Monoclinic Mg4SnSeS2Te2 from first principles

Mg4SnSeS2Te2 was derived from Cd4SnS3Te2 (R3m; itself made from SnGe4SeTe4 by substitution) by replacing Cd by Mg, then replacing 33.3% of the S by Se in an ordered pattern.

Structure relaxed by r2SCAN in the program VASP. Also run on that structure: the hybrid HSE06 (VASP). Relaxed separately: PBEsol (VASP).

Computing times, on virtual CPUs of a shared Intel Xeon server
Method | k-points | One run
r2SCAN (VASP) | 6×3×2 | 3.9 min on 4 CPUs
PBEsol (VASP) | 6×3×2 | 5.8 min on 1 CPU
HSE06 (VASP) | 3×2×1 | 3.8 min on 6 CPUs
HSE03 (VASP) | 3×2×1 | 3.7 min on 6 CPUs
One run is the wall time to compute the 20-atom cell from scratch, at fixed geometry with those k-points, plus any analysis of its bands, orbitals and charges, which differs between methods.

Spin-orbit coupling is left out of the properties listed below, though the crystal holds Te. The formation energy's elemental references include the S8 molecule. Optical values are for the mean permittivity over polarisations, from direct transitions, broadened by 0.1 eV or more, and lack excitons, local fields and phonons. They have a k-mesh of their own (8×4×4), which can leave them a few per cent off. For HSE06 they come from the transitions of r2SCAN, all moved by the difference between the direct gaps, which can jump by a few tenths of an eV where that gap changes its k-point or its bands. The onset of absorption is not the band gap. In tests on known crystals, it was typically 23% too low in PBEsol and 8% too low in r2SCAN, but 9% too high with the hybrid HSE06.

The crystal is monoclinic (Pm). Its primitive cell in POSCAR format:
Mg4SnSeS2Te2
1.0
-1.9956 -3.4564 0
-5.9691 3.4463 0.0091
2.0086 -1.1597 -16.6295
Se S Mg Sn Te
2 4 8 2 4
Direct
0 0.891 0.6758
0.5 0.1982 0.1071
0.5 0.3947 0.6644
0.5 0.9984 0.4977
0 0.5003 0.4938
0 0.7046 0.1044
0 0.2087 0.5874
0.5 0.6884 0.5855
0 0.8085 0.4144
0.5 0.3009 0.4121
0.5 0.8962 0.199
0 0.4016 0.2005
0 0.9951 0.0172
0.5 0.5145 0.0223
0.5 0.1039 0.7919
0 0.584 0.7789
0 0.0993 0.3043
0.5 0.6019 0.3023
0 0.3053 0.917
0.5 0.7977 0.9031

Property | Method and value
Band gap (eV) | r2SCAN gives 0.94, HSE06 gives 1.09, PBEsol gives 0.48
Formation energy (eV/atom) | r2SCAN gives −1.072, PBEsol gives −0.950
Volume per atom (Å³) | r2SCAN gives 22.87, PBEsol gives 22.43
Onset of strong absorption (10 per μm), in eV | r2SCAN gives 2.23, HSE06 gives 2.40, PBEsol gives 1.88

In r2SCAN the gap is indirect; the conduction edge is mainly Mg s and Sn p.